Relaxed structures: MnFe3Se4

In MnFe3Se4, one Mn atom in 4 was replaced by In or Au. All runs used one cell of 32 atoms, in which the atoms and the lattice relaxed.

In substituting for Mn in MnFe3Se4 (P-42m), 1 in 4, spin-polarized, relaxed in PBEsol:
{"group": "I-42m", "cell": {"a": 10.65, "c": 10.686}, "sites": [["Fe", "4d", 0, 0.5, 0.25], ["Fe", "4e", 0, 0, 0.253], ["Fe", "8f", 0, 0.2474, 0], ["Fe", "8g", 0, 0.2516, 0.5], ["In", "2a", 0, 0, 0], ["Mn", "2b", 0, 0, 0.5], ["Mn", "4c", 0, 0.5, 0], ["Se", "8i", 0.1298, 0.1298, 0.625], ["Se", "8i", 0.1431, 0.1431, 0.1476], ["Se", "16j", 0.1283, 0.3714, 0.8716]]}

In substituting for Mn in MnFe3Se4 (P-42m), 1 in 4, spin-polarized, relaxed in r2SCAN (doubtful):
{"group": "I-42m", "cell": {"a": 11.377, "c": 11.167}, "sites": [["Fe", "4d", 0, 0.5, 0.25], ["Fe", "4e", 0, 0, 0.259], ["Fe", "8f", 0, 0.2521, 0], ["Fe", "8g", 0, 0.2518, 0.5], ["In", "2a", 0, 0, 0], ["Mn", "2b", 0, 0, 0.5], ["Mn", "4c", 0, 0.5, 0], ["Se", "8i", 0.129, 0.129, 0.6228], ["Se", "8i", 0.1321, 0.1321, 0.1399], ["Se", "16j", 0.1268, 0.3716, 0.8738]]}

Au substituting for Mn in MnFe3Se4 (P-42m), 1 in 4, spin-polarized, relaxed in PBEsol:
{"group": "I-42m", "cell": {"a": 10.648, "c": 10.658}, "sites": [["Au", "2a", 0, 0, 0], ["Fe", "4d", 0, 0.5, 0.25], ["Fe", "4e", 0, 0, 0.2483], ["Fe", "8f", 0, 0.2471, 0], ["Fe", "8g", 0, 0.251, 0.5], ["Mn", "2b", 0, 0, 0.5], ["Mn", "4c", 0, 0.5, 0], ["Se", "8i", 0.1283, 0.1283, 0.6263], ["Se", "8i", 0.1407, 0.1407, 0.145], ["Se", "16j", 0.1284, 0.3711, 0.8717]]}

Au substituting for Mn in MnFe3Se4 (P-42m), 1 in 4, spin-polarized, relaxed in r2SCAN (doubtful):
{"group": "I-42m", "cell": {"a": 11.323, "c": 11.044}, "sites": [["Au", "2a", 0, 0, 0], ["Fe", "4d", 0, 0.5, 0.25], ["Fe", "4e", 0, 0, 0.2486], ["Fe", "8f", 0, 0.2428, 0], ["Fe", "8g", 0, 0.2504, 0.5], ["Mn", "2b", 0, 0, 0.5], ["Mn", "4c", 0, 0.5, 0], ["Se", "8i", 0.1279, 0.1279, 0.6248], ["Se", "8i", 0.1355, 0.1355, 0.1407], ["Se", "16j", 0.1265, 0.3695, 0.8738]]}
